Relaxed structures: Si3GeSn2

The amount of Bi in Si3GeSn2 was varied, by putting it in place of one Sn atom (site 1 of 2) in cells of 24 and 12 atoms. In each cell the atoms and the lattice relaxed.

Bi substituting for Sn (site 1 of 2) in Si3GeSn2 (P3m1), 12.5% Bi, relaxed in PBEsol (VASP):
{"group": "P3m1", "cell": {"a": 8.295, "c": 10.192}, "sites": [["Bi", "1a", 0, 0, 0.8243], ["Ge", "1b", "1/3", "2/3", 0.4936], ["Ge", "3d", 0.3334, 0.1667, 0.4875], ["Si", "1b", "1/3", "2/3", 0.7292], ["Si", "1c", "2/3", "1/3", 0.1895], ["Si", "1c", "2/3", "1/3", 0.4195], ["Si", "3d", 0.1676, 0.3352, 0.4213], ["Si", "3d", 0.1695, 0.339, 0.1915], ["Si", "3d", 0.3441, 0.172, 0.7232], ["Sn", "1a", 0, 0, 0.1182], ["Sn", "3d", 0.0016, 0.5008, 0.8204], ["Sn", "3d", 0.5008, 0.0015, 0.098]]}

Bi substituting for Sn (site 1 of 2) in Si3GeSn2 (P3m1), 25% Bi, relaxed in PBEsol (VASP):
12
Lattice="2.0682 -3.5821 0 -4.1363 0 0 0 0 -20.9263" pbc="T T T"
Sn -2.068 -1.194 -19.061
Si 0 0 -18.146
Ge 0 0 -15.735
Si 0 -2.388 -15.02
Si 0 -2.388 -12.678
Sn -2.068 -1.194 -11.786
Bi -2.068 -1.194 -8.573
Si 0 0 -7.329
Ge 0 0 -4.937
Si 0 -2.388 -4.225
Si 0 -2.388 -1.88
Sn -2.068 -1.194 -0.957
